Relaxed structures: SnPbSSe

One point defect at a time was put into SnPbSSe: Pb-on-S antisite; Sn-on-Pb antisite; Sn vacancy. The perfect cell has 28 atoms. Its lattice was held, and the atoms relaxed.

A neutral Pb-on-S antisite in SnPbSSe (R3m), 28-atom cell, relaxed in PBEsol (GPAW):
{"group": "R3", "cell": {"a": 11.064, "c": 20.485}, "sites": [["Pb", "3a", 0, 0, 0.4679], ["Pb", "3a", 0, 0, 0.7154], ["Pb", "9b", 0.0516, 0.8033, 0.3801], ["Pb", "9b", 0.1433, 0.4305, 0.718], ["S", "9b", 0.0464, 0.8117, 0.1352], ["S", "9b", 0.1423, 0.4326, 0.4697], ["Se", "3a", 0, 0, 0.9624], ["Se", "9b", 0.0537, 0.8166, 0.6274], ["Se", "9b", 0.1446, 0.4288, 0.9626], ["Sn", "3a", 0, 0, 0.2099], ["Sn", "9b", 0.0454, 0.8084, 0.8771], ["Sn", "9b", 0.1293, 0.4182, 0.2115]]}

A neutral Sn-on-Pb antisite in SnPbSSe (R3m), 28-atom cell, relaxed in PBEsol (GPAW):
{"group": "R3", "cell": {"a": 11.064, "c": 20.485}, "sites": [["Pb", "9b", 0.0484, 0.8097, 0.6701], ["Pb", "9b", 0.1428, 0.4277, 0.0035], ["S", "3a", 0, 0, 0.753], ["S", "9b", 0.0481, 0.8097, 0.4194], ["S", "9b", 0.1471, 0.4344, 0.7514], ["Se", "3a", 0, 0, 0.2472], ["Se", "9b", 0.046, 0.8119, 0.9144], ["Se", "9b", 0.1428, 0.4282, 0.2471], ["Sn", "3a", 0, 0, 0.0043], ["Sn", "3a", 0, 0, 0.4967], ["Sn", "9b", 0.0459, 0.8081, 0.1636], ["Sn", "9b", 0.1423, 0.4287, 0.4967]]}

A neutral Sn vacancy in SnPbSSe (R3m), 28-atom cell, relaxed in PBEsol (GPAW):
{"group": "R3", "cell": {"a": 11.064, "c": 20.485}, "sites": [["Pb", "3a", 0, 0, 0.8614], ["Pb", "9b", 0.046, 0.8109, 0.5268], ["Pb", "9b", 0.1412, 0.4336, 0.8602], ["S", "3a", 0, 0, 0.614], ["S", "9b", 0.0567, 0.8007, 0.2764], ["S", "9b", 0.1388, 0.4287, 0.6098], ["Se", "3a", 0, 0, 0.1001], ["Se", "9b", 0.0451, 0.808, 0.7717], ["Se", "9b", 0.1406, 0.4196, 0.1041], ["Sn", "9b", 0.0526, 0.8066, 0.0202], ["Sn", "9b", 0.142, 0.4218, 0.3544]]}
